Relaxed structures: NbV2Ga2

In NbV2Ga2, one V atom in 12 was replaced by Ti or Fe. All runs used one cell of 30 atoms, in which the atoms and the lattice relaxed.

NbV2Ga2 (P4/mbm), relaxed in PBEsol:
{"group": "P4/mbm", "cell": {"a": 6.75, "c": 3.208}, "sites": [["Ga", "4g", 0.1267, 0.3734, 0], ["Nb", "2a", 0, 0, 0], ["V", "4h", 0.1743, 0.6743, 0.5]]}

Ti substituting for V in NbV2Ga2 (P4/mbm), 1 in 12, relaxed in PBEsol:
{"group": "Amm2", "cell": {"a": 9.649, "b": 9.559, "c": 9.577}, "sites": [["Ga", "2b", 0.5, 0, 0.1272], ["Ga", "2b", 0.5, 0, 0.8738], ["Ga", "4c", 0.1646, 0, 0.1268], ["Ga", "4c", 0.1702, 0, 0.8752], ["Ga", "4e", 0.5, 0.1265, 0.4992], ["Ga", "8f", 0.169, 0.1273, 0.4987], ["Nb", "4e", 0.5, 0.25, 0.7496], ["Nb", "8f", 0.1686, 0.2493, 0.2499], ["Ti", "2a", 0, 0, 0.6747], ["V", "2a", 0, 0, 0.3266], ["V", "4c", 0.3335, 0, 0.3243], ["V", "4c", 0.3336, 0, 0.6744], ["V", "4d", 0, 0.1757, 0.9974], ["V", "8f", 0.3346, 0.1737, 0.0024]]}

Fe substituting for V in NbV2Ga2 (P4/mbm), 1 in 12, spin-polarized, relaxed in PBEsol:
{"group": "Amm2", "cell": {"a": 9.451, "b": 9.599, "c": 9.614}, "sites": [["Fe", "2a", 0, 0, 0.6643], ["Ga", "2b", 0.5, 0, 0.1241], ["Ga", "2b", 0.5, 0, 0.8702], ["Ga", "4c", 0.1503, 0, 0.8709], ["Ga", "4c", 0.1808, 0, 0.1266], ["Ga", "4e", 0.5, 0.1271, 0.506], ["Ga", "8f", 0.1609, 0.1264, 0.4999], ["Nb", "4e", 0.5, 0.2487, 0.2525], ["Nb", "8f", 0.1637, 0.2494, 0.2502], ["V", "2a", 0, 0, 0.3125], ["V", "4c", 0.328, 0, 0.6763], ["V", "4c", 0.3355, 0, 0.3333], ["V", "4d", 0, 0.1691, 0.0232], ["V", "8f", 0.331, 0.1757, 0.9877]]}
